Relaxed structures: SnSSe

The amount of As in a sheet of SnSSe was varied, by putting it in place of one Se atom in cells of 36, 21 and 12 atoms. In each cell the atoms and the in-plane lattice relaxed.

As substituting for Se in a sheet of SnSSe, 8.33% As, spin-polarized, relaxed in PBE (VASP):
36
Lattice="0 13.066 0 -11.3155 -6.533 0 0 0 16.0733" pbc="T T F"
S -9.43 -3.197 6.404
S -0.06 -0.035 6.404
S -7.483 6.498 6.404
S -5.673 -3.275 6.513
S -7.537 0.019 6.518
S -3.791 -0.004 6.518
S -9.43 3.284 6.513
S -5.644 3.252 6.518
S -1.87 3.258 6.513
S -3.752 6.529 6.518
S -0.006 6.552 6.518
S -1.899 9.785 6.518
Sn -11.274 -4.379 7.884
Sn -7.585 -4.379 7.884
Sn -9.43 5.492 7.884
Sn -9.43 -1.096 7.951
Sn -5.666 -1.092 7.985
Sn -1.88 -1.085 7.951
Sn -7.542 2.186 7.985
Sn -3.765 2.172 7.985
Sn -5.664 5.448 7.951
Sn -1.877 5.441 7.985
Sn -3.778 8.705 7.985
Sn -0.002 8.719 7.985
As -9.43 -5.444 9.59
Se -11.298 -2.185 9.59
Se -7.561 -2.185 9.59
Se -3.773 -2.178 9.596
Se -9.43 1.09 9.596
Se -5.658 1.089 9.621
Se -1.871 1.078 9.59
Se -7.542 4.374 9.59
Se -3.771 4.355 9.596
Se -5.673 7.611 9.59
Se -1.886 7.622 9.621
Se -0.002 10.907 9.59

As substituting for Se in a sheet of SnSSe, 14.3% As, spin-polarized, relaxed in PBE (VASP):
21
Lattice="-1.8803 9.7702 0 -7.5211 -6.5135 0 0 0 16.0733" pbc="T T F"
S -5.643 -3.189 6.422
S -0.058 -0.036 6.422
S -5.581 3.225 6.422
S -7.54 0.024 6.525
S -3.761 0 6.505
S -1.85 3.261 6.525
S -3.772 6.485 6.525
Sn -7.478 -4.367 7.912
Sn -7.521 2.221 7.912
Sn -5.684 5.403 7.912
Sn -5.642 -1.089 7.961
Sn -1.877 -1.085 7.961
Sn -3.763 2.173 7.961
Sn -1.88 5.428 8.004
Se -7.508 -2.173 9.618
Se -3.77 -2.17 9.603
Se -5.635 1.093 9.603
Se -1.876 1.077 9.603
As -7.521 4.342 9.62
Se -3.769 4.332 9.618
Se -1.885 7.612 9.618
